Relaxed structures: Li2TaAsO6

In Li2TaAsO6, every As atom was replaced by P, V or Sb. Each began in the structure of Li2TaAsO6, and the atoms and the lattice relaxed within its symmetry.

Li2TaVO6 (R-3), held on the lattice of Li2TaAsO6, relaxed in PBE:
{"group": "R-3", "cell": {"a": 5.055, "c": 13.37}, "sites": [["Li", "6c", 0, 0, 0.22], ["O", "18f", 0.0062, 0.6199, 0.2458], ["Ta", "3a", 0, 0, 0], ["V", "3b", 0, 0, 0.5]]}
